Crystal record: Na2YScTe4 (P2/m)

Na2YScTe4 was built from K2YScTe4 (P2/m) by replacing K by Na.

The geometry is from HSE06 (our DFT code, 420 eV cutoff) under symmetry constraints. Values from r2SCAN (our DFT code) and the machine-learned potential PET-MAD-S 1.6+D3(BJ) follow a separate relaxation.

Computing times, on virtual CPUs of a shared AMD EPYC server
Method | k-points | One run
HSE06 (our DFT code) | 3×6×3 | 73 s on 2 CPUs
r2SCAN (our DFT code) | 3×6×3 | 53 s on 1 CPU
rSCAN (GPAW) | 3×6×3 | not given
TASK (GPAW) | 3×6×3 | not given
RS-DDH (our DFT code) | 2×3×2 | 52 s on 1 CPU
PET-MAD-S 1.6+D3(BJ) | n/a | under 1 s on 1 CPU
One run is the wall time to compute the 8-atom cell from scratch, at fixed geometry with those k-points, plus any analysis of its bands, orbitals and charges, which differs between methods. One run of RS-DDH (our DFT code) leaves out the run for its permittivity.

Spin-orbit coupling is left out of the properties listed below, though the crystal holds Te.

The crystal is monoclinic (P2/m). Its primitive cell in JSON:
{"lattice_angstrom": [[7.4826, 0.0, -0.0006], [0.0, 4.3191, 0.0], [-2.4911, 0.0, 7.5101]], "species": ["Na", "Na", "Sc", "Y", "Te", "Te", "Te", "Te"], "fractional": [[0.0, 0.0, 0.0], [0.5, 0.5, 0.0], [0.5, 0.0, 0.5], [0.0, 0.5, 0.5], [0.2535, 0.0, 0.7288], [0.7465, 0.0, 0.2712], [0.2695, 0.5, 0.2776], [0.7305, 0.5, 0.7224]]}

Property | HSE06 | r2SCAN | PET-MAD-S 1.6+D3(BJ)
Band gap (eV) | 1.63 | 1.22 | n/a
Formation energy (eV/atom) | −1.473 | −1.502 | −1.532
Volume per atom (Å³) | 30.34 | 30.41 | 29.35
Bulk modulus (GPa) | n/a | n/a | 35
Harmonic-mean hole mass (m_e) | n/a | 0.34 | n/a
Shear modulus (GPa) | n/a | n/a | 22

In HSE06 the gap is direct. PBEsol+D3(BJ)-ATM in our DFT code disagrees on the band gap, giving 0.61 eV. PBEsol in the program VASP disagrees on the band gap, giving 0.73 eV.

At 0 K, HSE06 finds no imaginary vibration at the zone centre.